Hexagonal Lu5Sb3S from first principles

Lu5Sb3S was built from Sc5Sb3S (P63/mcm) by replacing Sc by Lu.

The geometry is from r2SCAN (VASP, 500 eV cutoff) under symmetry constraints. Values from PBEsol (VASP) and the machine-learned potential PET-OMAD-S follow a separate relaxation.

Computing times, on virtual CPUs of a shared Intel Xeon server
Method | k-points | One run
r2SCAN (VASP) | 4×4×5 | not given
r2SCAN (GPAW) | 4×4×5 | 62 min on 8 CPUs
PBEsol (VASP) | 4×4×5 | not given
SCAN+rVV10 (VASP) | 4×4×5 | not given
PET-OMAD-S | n/a | under 1 s on 1 CPU
One run is the wall time to compute the 18-atom cell from scratch, at fixed geometry with those k-points, plus any analysis of its bands, orbitals and charges, which differs between methods.

The formation energy's elemental references include the S8 molecule. The density of states is a broadened average over interpolated bands, and can be 20% or more from the value at the Fermi level itself.

data_Lu5Sb3S
_symmetry_space_group_name_H-M 'P63/mcm'
_symmetry_Int_Tables_number 193
_cell_length_a 8.767
_cell_length_b 8.767
_cell_length_c 6.374
_cell_angle_alpha 90
_cell_angle_beta 90
_cell_angle_gamma 120
loop_
_atom_site_label
_atom_site_fract_x
_atom_site_fract_y
_atom_site_fract_z
S1 0 0 0
Lu1 0.3333 0.6667 0
Lu2 0 0.2528 0.25
Sb1 0 0.6045 0.25

Method | Formation energy (eV/atom) | Volume per atom (Å³) | Bulk modulus (GPa) | Density of states within 0.4 eV of E_F (states/eV per atom)
r2SCAN | −1.280 | 23.57 | n/a | 0.54
PBEsol | −1.194 | 22.73 | n/a | 0.57
PET-OMAD-S | −1.189 | 22.96 | 70 | n/a

It has no band gap in r2SCAN, and the states at the Fermi level are mainly Lu d.

At 0 K, PET-OMAD-S finds no imaginary vibration in a supercell of 36 atoms.